Relaxed structures: Ge4SSe3

Sheets with different numbers of (001) layers were taken from layered Ge4SSe3, stacked as in the bulk. Indices refer to the conventional cell of the ordered crystal (P21/m). Each sheet stands free in vacuum, and its atoms and in-plane lattice relaxed.

A sheet of Ge4SSe3 (P21/m), 1 layer, relaxed in rVV10:
8
Lattice="3.9476 0 0 0 8.7117 0 0 0 15.8046" pbc="T T F"
Ge 2.961 0.496 6.641
Se 0.987 6.627 6.6
Se 0.987 2.283 6.654
Ge 2.961 4.847 6.69
S 2.961 0.07 9.03
Ge 0.987 7.157 9.126
Ge 0.987 2.679 9.209
Se 2.961 4.469 9.245

A sheet of Ge4SSe3 (P21/m), 1 layer, relaxed in r2SCAN+rVV10 (doubtful: it relaxed to a cell whose proportions differ from the given one's by over 8%):
8
Lattice="3.7232 0 0 0 9.1961 0 0 0 15.8046" pbc="T T F"
Ge 2.792 0.599 6.601
Ge 2.792 5.189 6.638
Se 0.931 6.929 6.731
Se 0.931 2.331 6.791
S 2.792 0.002 8.911
Se 2.792 4.648 9.107
Ge 0.931 7.619 9.162
Ge 0.931 2.903 9.256

A sheet of Ge4SSe3 (P21/m), 2 layers, relaxed in rVV10:
16
Lattice="3.9153 0 0 0 8.8708 0 0 0 21.328" pbc="T T F"
Ge 2.936 0.479 6.63
Ge 2.936 4.959 6.561
Se 0.979 2.25 6.694
Se 0.979 6.725 6.665
S 2.936 0.033 9.037
Se 2.936 4.504 9.095
Ge 0.979 2.741 9.249
Ge 0.979 7.299 9.231
Ge 2.936 1.643 12.097
Ge 2.936 6.201 12.079
Se 0.979 4.438 12.233
S 0.979 0.039 12.291
Se 2.936 6.693 14.634
Se 2.936 2.218 14.663
Ge 0.979 8.464 14.698
Ge 0.979 3.984 14.767

A sheet of Ge4SSe3 (P21/m), 2 layers, relaxed in r2SCAN+rVV10:
16
Lattice="3.7439 0 0 0 9.105 0 0 0 21.328" pbc="T T F"
Ge 2.808 5.093 6.631
Ge 2.808 0.475 6.709
Se 0.936 6.811 6.831
Se 0.936 2.198 6.877
S 2.808 9.038 9.049
Se 2.808 4.534 9.092
Ge 0.936 2.815 9.345
Ge 0.936 7.466 9.318
Ge 2.808 1.713 12.01
Ge 2.808 6.364 11.983
Se 0.936 4.645 12.236
S 0.936 0.141 12.279
Se 2.808 2.368 14.497
Se 2.808 6.981 14.451
Ge 0.936 8.704 14.619
Ge 0.936 4.086 14.697

A sheet of Ge4SSe3 (P21/m), 3 layers, relaxed in rVV10:
24
Lattice="3.908 0 0 0 8.9 0 0 0 26.9783" pbc="T T F"
Ge 2.931 0.496 6.643
Ge 2.931 4.993 6.571
Se 0.977 2.267 6.714
Se 0.977 6.758 6.682
S 2.931 0.046 9.05
Se 2.931 4.532 9.106
Ge 0.977 2.769 9.271
Ge 0.977 7.341 9.252
Ge 2.931 1.651 12.05
Ge 2.931 6.224 12.032
S 0.977 0.064 12.316
Se 0.977 4.478 12.269
Se 2.931 2.244 14.615
Se 2.931 6.737 14.584
Ge 0.977 8.488 14.746
Ge 0.977 3.989 14.827
Ge 2.931 0.582 17.738
Ge 2.931 5.033 17.759
Se 0.977 6.799 17.833
Se 0.977 2.349 17.889
S 2.931 0.092 20.146
Se 2.931 4.583 20.332
Ge 0.977 2.806 20.434
Ge 0.977 7.386 20.351

A sheet of Ge4SSe3 (P21/m), 3 layers, relaxed in r2SCAN+rVV10:
24
Lattice="3.7473 0 0 0 9.0734 0 0 0 26.9783" pbc="T T F"
Ge 2.81 5.105 6.712
Ge 2.81 0.506 6.79
Se 0.937 6.823 6.907
Se 0.937 2.229 6.954
S 2.81 9.044 9.132
Se 2.81 4.557 9.177
Ge 0.937 2.838 9.425
Ge 0.937 7.472 9.397
Ge 2.81 6.368 12.042
Ge 2.81 1.728 12.061
Se 0.937 4.664 12.337
S 0.937 0.172 12.372
Se 2.81 6.982 14.514
Se 2.81 2.383 14.553
Ge 0.937 8.694 14.736
Ge 0.937 4.088 14.823
Ge 2.81 0.6 17.576
Ge 2.81 5.138 17.601
Se 0.937 2.32 17.821
Se 0.937 6.862 17.767
S 2.81 0.018 19.915
Se 2.81 4.596 20.095
Ge 0.937 7.53 20.208
Ge 0.937 2.868 20.293
